Relaxed structures: Co3Cu2Al2

Films of Co3Cu2Al2 with (11-20) faces were cut to different thicknesses. Each has the bulk's composition, and bare surfaces. The in-plane lattice was held at the bulk's, and all atoms relaxed.

Co3Cu2Al2 (R3m), spin-polarized, relaxed in PBEsol:
{"group": "R3m", "cell": {"a": 2.596, "c": 42.89}, "sites": [["Al", "3a", 0, 0, 0.4341], ["Al", "3a", 0, 0, 0.7116], ["Co", "3a", 0, 0, 0.1451], ["Co", "3a", 0, 0, 0.2822], ["Co", "3a", 0, 0, 0.5723], ["Cu", "3a", 0, 0, 0.8583], ["Cu", "3a", 0, 0, 0.9965]]}

The (11-20) surface of Co3Cu2Al2 (R3m), 3.9 Å film, spin-polarized, relaxed in r2SCAN:
21
Lattice="14.4689 -0.0003 0 -0.4736 4.5096 0 0 0 15.5978" pbc="T T F"
Al 1.867 0.88 6.287
Al 3.895 4.362 6.302
Cu 8.121 1.634 6.607
Cu 14.155 2.152 6.561
Co 10.355 0.307 6.713
Co 5.901 2.926 6.68
Co 11.963 3.522 6.714
Co 6.168 0.668 7.799
Co 12.206 1.234 7.799
Al 3.963 2.019 7.799
Co 10.082 2.602 7.799
Al 1.608 3.152 7.799
Cu 7.875 3.894 7.799
Cu -0.465 4.47 7.799
Co 10.355 0.307 8.885
Co 5.901 2.926 8.917
Co 11.963 3.522 8.884
Cu 8.121 1.634 8.99
Cu 14.155 2.152 9.037
Al 1.867 0.88 9.311
Al 3.895 4.362 9.296

The (11-20) surface of Co3Cu2Al2 (R3m), 3.9 Å film, spin-polarized, relaxed in PBEsol:
21
Lattice="14.375 0.0024 0 -0.4697 4.4726 0 0 0 15.5978" pbc="T T F"
Al 1.843 0.856 6.256
Al 3.909 4.297 6.29
Cu 8.061 1.609 6.612
Cu 14.042 2.164 6.569
Co 10.283 0.31 6.706
Co 5.879 2.884 6.702
Co 11.865 3.557 6.714
Co 6.117 0.629 7.799
Co 12.096 1.265 7.799
Al 3.965 1.96 7.799
Co 10.034 2.579 7.799
Al 1.612 3.121 7.799
Cu 7.837 3.867 7.799
Cu 13.906 4.455 7.799
Co 10.283 0.31 8.892
Co 5.879 2.884 8.896
Co 11.865 3.557 8.884
Cu 8.061 1.609 8.986
Cu 14.042 2.164 9.029
Al 1.843 0.856 9.341
Al 3.909 4.297 9.308

The (11-20) surface of Co3Cu2Al2 (R3m), 5.2 Å film, spin-polarized, relaxed in r2SCAN:
28
Lattice="14.4689 -0.0003 0 -0.4736 4.5096 0 0 0 16.8966" pbc="T T F"
Al 1.845 0.873 6.231
Al 3.873 4.289 6.23
Cu 14.17 2.155 6.588
Cu 8.104 1.636 6.678
Co 10.337 0.405 6.849
Co 5.931 2.942 6.782
Co 11.984 3.49 6.835
Co 6.109 0.665 7.721
Al 3.98 1.96 7.719
Co 10.093 2.625 7.743
Al 1.646 3.153 7.669
Cu -0.447 4.458 7.71
Co 12.236 1.265 7.77
Cu 7.872 3.905 7.78
Cu 8.109 1.65 9.117
Co 11.999 3.52 9.127
Co 10.33 0.37 9.153
Al 1.883 0.898 9.227
Cu -0.211 2.203 9.186
Co 5.872 2.92 9.176
Al 3.743 4.215 9.177
Co 10.1 2.66 10.047
Co 6.168 0.687 10.115
Co 12.221 1.235 10.062
Cu 7.867 3.891 10.218
Cu 13.933 4.41 10.309
Al 4.109 2.034 10.667
Al 1.608 3.128 10.665

The (11-20) surface of Co3Cu2Al2 (R3m), 5.2 Å film, spin-polarized, relaxed in PBEsol:
28
Lattice="14.375 0.0024 0 -0.4697 4.4726 0 0 0 16.8966" pbc="T T F"
Al 1.802 0.886 6.175
Al 3.936 4.255 6.187
Cu 14.029 2.192 6.603
Cu 8.055 1.59 6.685
Co 10.289 0.333 6.821
Co 5.9 2.894 6.767
Co 11.856 3.557 6.809
Al 3.997 1.929 7.708
Al 1.635 3.151 7.657
Cu -0.469 4.47 7.714
Co 6.084 0.603 7.751
Co 12.122 1.3 7.797
Co 10.036 2.564 7.773
Cu 7.83 3.835 7.781
Co 10.271 0.328 9.124
Cu 8.065 1.599 9.116
Co 5.849 2.839 9.146
Co 11.887 3.537 9.1
Al 1.869 0.914 9.24
Cu -0.234 2.234 9.183
Al 3.762 4.165 9.189
Co 6.135 0.658 10.129
Co 12.091 1.321 10.088
Co 10.054 2.57 10.075
Cu 7.82 3.826 10.212
Cu 13.794 4.429 10.294
Al 4.171 2.018 10.709
Al 1.567 3.123 10.722

The (11-20) surface of Co3Cu2Al2 (R3m), 6.5 Å film, spin-polarized, relaxed in r2SCAN:
35
Lattice="14.4689 -0.0003 0 -0.4736 4.5096 0 0 0 18.1955" pbc="T T F"
Al 1.781 0.916 6.182
Al 3.939 4.279 6.182
Cu 14.115 2.175 6.595
Cu 8.157 1.634 6.697
Co 10.351 0.344 6.818
Co 5.96 2.928 6.772
Co 11.915 3.526 6.818
Al 3.964 1.95 7.621
Al 1.647 3.202 7.61
Co 6.157 0.662 7.74
Cu 13.986 4.487 7.723
Cu 7.888 3.874 7.835
Co 12.205 1.271 7.862
Co 10.118 2.586 7.878
Co 10.348 0.313 9.098
Al 1.867 0.951 9.098
Cu 8.093 1.601 9.098
Cu 14.212 2.255 9.098
Co 5.876 2.827 9.098
Co 12.011 3.596 9.098
Al 3.843 4.211 9.098
Co 12.205 1.271 10.334
Co 10.118 2.586 10.318
Cu 7.888 3.874 10.36
Co 6.157 0.662 10.455
Cu 13.986 4.487 10.473
Al 3.964 1.95 10.575
Al 1.647 3.202 10.585
Co 10.351 0.344 11.378
Co 5.96 2.928 11.423
Co 11.915 3.526 11.378
Cu 8.157 1.634 11.499
Cu 14.115 2.175 11.6
Al 1.781 0.916 12.014
Al 3.939 4.279 12.013

The (11-20) surface of Co3Cu2Al2 (R3m), 6.5 Å film, spin-polarized, relaxed in PBEsol:
35
Lattice="14.375 0.0024 0 -0.4697 4.4726 0 0 0 18.1955" pbc="T T F"
Al 1.748 0.92 6.135
Al 4.023 4.249 6.145
Cu 13.989 2.178 6.599
Cu 8.097 1.599 6.697
Co 10.286 0.318 6.82
Co 5.943 2.868 6.782
Co 11.828 3.538 6.82
Al 3.976 1.922 7.612
Al 1.645 3.188 7.571
Cu 13.873 4.467 7.744
Co 6.114 0.628 7.778
Cu 7.834 3.845 7.843
Co 12.093 1.289 7.869
Co 10.045 2.557 7.868
Co 10.272 0.306 9.098
Al 1.853 0.95 9.098
Cu 8.038 1.593 9.098
Cu 14.113 2.252 9.098
Co 5.825 2.834 9.098
Co 11.903 3.553 9.098
Al 3.821 4.173 9.098
Co 12.093 1.289 10.326
Co 10.045 2.557 10.327
Co 6.114 0.628 10.417
Cu 7.834 3.845 10.353
Cu 13.873 4.467 10.451
Al 3.976 1.922 10.584
Al 1.645 3.188 10.625
Co 10.286 0.318 11.376
Co 5.943 2.868 11.413
Co 11.828 3.538 11.375
Cu 8.097 1.599 11.499
Cu 13.989 2.178 11.596
Al 1.748 0.92 12.06
Al 4.023 4.249 12.05
